Relaxed structures: Zr3Ir2NiZn2Ga

One point defect at a time was put into Zr3Ir2NiZn2Ga: Ni-on-Zn antisite; Ga-on-Ir antisite. The perfect cell has 27 atoms. Its lattice was held, and the atoms relaxed.

Zr3Ir2NiZn2Ga (Cm), relaxed in r2SCAN:
{"group": "Cm", "cell": {"a": 7.221, "b": 12.551, "c": 3.277, "beta": 90.0}, "sites": [["Ga", "2a", 0.3453, 0, 0.5], ["Ir", "4b", 0.0993, 0.1655, 0.4998], ["Ni", "2a", 0.0944, 0.5, 0.0002], ["Zn", "4b", 0.2269, 0.3715, 0.5002], ["Zr", "2a", 0.4934, 0.5, 0], ["Zr", "4b", 0.4012, 0.1995, 0]]}

Zr3Ir2NiZn2Ga (Cm), relaxed in PBEsol:
{"group": "Cm", "cell": {"a": 7.18, "b": 12.487, "c": 3.245, "beta": 90.0}, "sites": [["Ga", "2a", 0.3431, 0, 0.5], ["Ir", "4b", 0.0992, 0.1655, 0.4998], ["Ni", "2a", 0.0949, 0.5, 0], ["Zn", "4b", 0.2278, 0.3703, 0.5002], ["Zr", "2a", 0.4912, 0.5, 0.0001], ["Zr", "4b", 0.4024, 0.1986, 0]]}

A neutral Ni-on-Zn antisite in Zr3Ir2NiZn2Ga (Cm), 27-atom cell, relaxed in r2SCAN:
27
Lattice="3.2775 0 -7.221 -3.2775 6.2754 -3.6105 3.2775 6.2754 3.6105" pbc="T T T"
Zr -0.003 6.316 -10.682
Zn 1.631 4.776 -8.803
Ni 1.63 7.722 -8.77
Ni -0.219 6.26 -7.887
Zr -0.005 8.721 -6.588
Zr 3.272 8.736 -6.566
Zr 3.303 3.746 -6.486
Ga 1.622 6.29 -6.26
Ga -1.722 6.276 -6.009
Zn 1.565 1.683 -5.292
Zn 1.554 10.87 -5.292
Ir 1.619 4.235 -4.35
Ir 1.631 8.331 -4.357
Ir 4.938 4.191 -4.339
Ir 4.909 8.391 -4.349
Zr 3.286 6.28 -3.629
Zr -0.009 6.314 -3.491
Zr 0.009 2.552 -2.878
Zr 0.004 9.982 -2.859
Zr 3.243 10.092 -2.922
Zn 1.739 4.635 -1.651
Zn 1.718 7.918 -1.656
Ir 1.651 2.086 -0.707
Ni 0.173 6.258 -0.667
Ni 3.329 6.293 -0.694
Ir 1.633 10.485 -0.684
Ga 1.747 6.271 1.152

A neutral Ni-on-Zn antisite in Zr3Ir2NiZn2Ga (Cm), 27-atom cell, relaxed in PBEsol:
27
Lattice="3.2445 0 -7.1795 -3.2445 6.2433 -3.5898 3.2445 6.2433 3.5898" pbc="T T T"
Zr 0.001 6.284 -10.612
Zn 1.61 4.71 -8.767
Ni 1.615 7.741 -8.749
Ni -0.183 6.23 -7.848
Zr 0 8.674 -6.558
Zr 3.267 3.732 -6.455
Zr 3.236 8.687 -6.532
Ga 1.602 6.252 -6.175
Ga -1.687 6.245 -5.971
Zn 1.56 1.679 -5.262
Zn 1.554 10.808 -5.263
Ir 1.603 4.208 -4.322
Ir 4.888 4.175 -4.316
Ir 1.614 8.289 -4.329
Ir 4.859 8.339 -4.321
Zr 3.253 6.245 -3.585
Zr -0.011 6.28 -3.459
Zr 0.009 2.522 -2.869
Zr 0.005 9.949 -2.854
Zr 3.213 10.04 -2.91
Zn 1.708 4.604 -1.643
Zn 1.688 7.884 -1.647
Ir 1.636 2.076 -0.706
Ni 0.134 6.228 -0.668
Ni 3.297 6.259 -0.691
Ir 1.618 10.431 -0.683
Ga 1.712 6.24 1.149

A neutral Ga-on-Ir antisite in Zr3Ir2NiZn2Ga (Cm), 27-atom cell, relaxed in r2SCAN:
27
Lattice="3.2775 0 -7.221 -3.2775 6.2754 -3.6105 3.2775 6.2754 3.6105" pbc="T T T"
Zr 0.052 6.224 -10.74
Zn 1.633 7.909 -8.875
Zn 1.662 4.62 -8.841
Ni 0.023 6.262 -7.906
Zr 3.231 8.787 -6.553
Zr -0.051 3.818 -6.478
Zr 3.335 3.827 -6.48
Zr 0 8.758 -6.533
Ga -1.649 6.28 -6.099
Ga 1.644 6.274 -6.085
Zn 1.653 1.599 -5.283
Zn 1.635 10.94 -5.247
Ir 1.647 4.183 -4.354
Ir 4.915 4.232 -4.323
Ir 1.601 8.35 -4.333
Ga 4.934 8.364 -4.321
Zr 3.226 6.235 -3.515
Zr 0.002 6.269 -3.531
Zr 0.045 2.498 -2.968
Zr -0.006 10.063 -2.91
Zn 1.617 4.629 -1.652
Zn 1.628 7.911 -1.649
Ir 1.66 2.066 -0.724
Ni 0.007 6.275 -0.671
Ni 3.246 6.286 -0.689
Ir 1.637 10.469 -0.7
Ga 1.643 6.309 1.135

A neutral Ga-on-Ir antisite in Zr3Ir2NiZn2Ga (Cm), 27-atom cell, relaxed in PBEsol:
27
Lattice="3.2445 0 -7.1795 -3.2445 6.2433 -3.5898 3.2445 6.2433 3.5898" pbc="T T T"
Zr 0.049 6.194 -10.666
Zn 1.64 4.584 -8.796
Zn 1.615 7.882 -8.829
Ni 0.014 6.232 -7.865
Zr -0.05 3.806 -6.45
Zr 3.299 3.817 -6.451
Zr 0 8.704 -6.504
Zr 3.201 8.728 -6.521
Ga -1.632 6.248 -6.043
Ga 1.621 6.242 -6.035
Zn 1.635 1.61 -5.262
Zn 1.619 10.863 -5.226
Ir 1.629 4.163 -4.327
Ir 4.867 4.209 -4.299
Ir 1.583 8.306 -4.307
Ga 4.884 8.323 -4.295
Zr 0.002 6.236 -3.494
Zr 3.197 6.205 -3.487
Zr 0.043 2.476 -2.953
Zr -0.004 10.022 -2.901
Zn 1.605 4.595 -1.647
Zn 1.614 7.881 -1.644
Ir 1.646 2.057 -0.718
Ni 0.003 6.242 -0.671
Ni 3.225 6.253 -0.69
Ir 1.621 10.414 -0.695
Ga 1.63 6.276 1.138
